Trigonal SrZn2Bi2 from first principles

SrZn2Bi2 was modelled from CaZn2Bi2 (P-3m1) by replacing Ca by Sr.

Method
Structure relaxed by r2SCAN in a DFT program. Relaxed separately: the hybrid HSE06, PBEsol and the machine-learned potential PET-MAD-S 1.6.

Computing times, on virtual CPUs of a shared AMD EPYC server
Method | k-points | One run
r2SCAN | 10×10×5 | 48 s on 1 CPU
PBEsol | 10×10×5 | 30 s on 1 CPU
r2SCAN+SOC | 10×10×5 | 82 s on 2 CPUs
HSE06 | 10×10×5 | 54 s on 8 CPUs
HSE12s | 10×10×5 | 65 s on 8 CPUs
PET-MAD-S 1.6 | n/a | under 1 s on 1 CPU
One run is the wall time to compute the 5-atom cell from scratch, at fixed geometry with those k-points, plus any analysis of its bands, orbitals and charges, which differs between methods.

HSE06 tends to make a metal's bands too wide and its moments too large, so a GGA is often nearer to measurement. The density of states is a broadened average over interpolated bands, and can be 20% or more from the value at the Fermi level itself.

Structure
The crystal is trigonal (P-3m1). Its primitive cell in POSCAR format:
SrZn2Bi2
1.0
2.317 -4.0132 0
2.317 4.0132 0
0 0.0001 7.8598
Sr Zn Bi
1 2 2
Direct
0 0 0
0.6667 0.3333 0.3682
0.3333 0.6667 0.6318
0.6667 0.3333 0.7319
0.3333 0.6667 0.2681

Properties
Formation energy (eV/atom): r2SCAN gives −0.413, HSE06 gives −0.431, PBEsol gives −0.303, PET-MAD-S 1.6 gives −0.439
Volume per atom (Å³): r2SCAN gives 29.23, HSE06 gives 29.49, PBEsol gives 28.43, PET-MAD-S 1.6 gives 29.41
Bulk modulus (GPa): HSE06 gives 39, PET-MAD-S 1.6 gives 38
Density of states at E_F (states/eV per atom): r2SCAN gives 0.05, HSE06 gives 0.04, PBEsol gives 0.08
Shear modulus (GPa): HSE06 gives 13, PET-MAD-S 1.6 gives 13
Debye temperature from elasticity (K): HSE06 gives 145, PET-MAD-S 1.6 gives 144
Highest phonon at Γ (cm⁻¹): r2SCAN gives 142, HSE06 gives 144, PBEsol gives 146, PET-MAD-S 1.6 gives 139

It has no band gap in r2SCAN. It has none in HSE06 or HSE12s either.

Stability
At 0 K, r2SCAN finds no imaginary vibration at the zone centre, though PBEsol finds almost no stiffness against one strain.